Relaxed structures: ZnSe

The outermost plane of Se on both faces of a (10-10) film of ZnSe was replaced by S or Te. The film has 16 atoms in its cell. They relaxed, at the in-plane lattice that an earlier step gave it.

A (10-10) film of ZnSe, about 14 Å thick, relaxed in PBEsol (GPAW):
16
Lattice="3.974 0 0 0 6.5302 0 0 0 24.4878" pbc="T T F"
Se 1.987 4.002 6.297
Zn 1.987 6.188 7.082
Zn 0 3.396 7.544
Se 0 0.877 7.664
Se 0 4.127 9.905
Zn 0 0.044 9.986
Se 1.987 0.875 11.123
Zn 1.987 3.323 11.061
Zn 1.987 0.058 13.427
Se 1.987 4.14 13.365
Zn 0 3.309 14.501
Se 0 0.862 14.583
Se 0 4.142 16.824
Zn 0 0.131 16.944
Zn 1.987 2.923 17.406
Se 1.987 0.737 18.191

A (10-10) film of ZnSe, about 14 Å thick, with S for the outermost Se, relaxed in PBEsol (GPAW):
16
Lattice="3.974 0 0 0 6.5302 0 0 0 24.8948" pbc="T T F"
S 1.987 4.016 6.722
Zn 1.987 6.139 7.327
Se 0 0.865 7.834
Zn 0 3.4 7.759
Se 0 4.135 10.128
Zn 0 0.054 10.174
Se 1.987 0.887 11.309
Zn 1.987 3.337 11.282
Zn 1.987 0.072 13.613
Se 1.987 4.152 13.586
Zn 0 3.319 14.721
Se 0 0.87 14.767
Zn 0 0.134 17.136
Se 0 4.13 17.061
Zn 1.987 2.874 17.568
S 1.987 0.751 18.173

A (10-10) film of ZnSe, about 14 Å thick, with Te for the outermost Se, relaxed in PBEsol (GPAW):
16
Lattice="3.974 0 0 0 6.5302 0 0 0 24.8948" pbc="T T F"
Te 1.987 3.991 6.202
Zn 1.987 6.267 7.222
Zn 0 3.385 7.724
Se 0 0.891 7.919
Se 0 4.114 10.078
Zn 0 0.024 10.218
Zn 1.987 3.303 11.237
Se 1.987 0.858 11.353
Se 1.987 4.123 13.542
Zn 1.987 0.038 13.658
Zn 0 3.289 14.677
Se 0 0.849 14.817
Se 0 4.156 16.976
Zn 0 0.12 17.171
Zn 1.987 3.002 17.673
Te 1.987 0.726 18.693
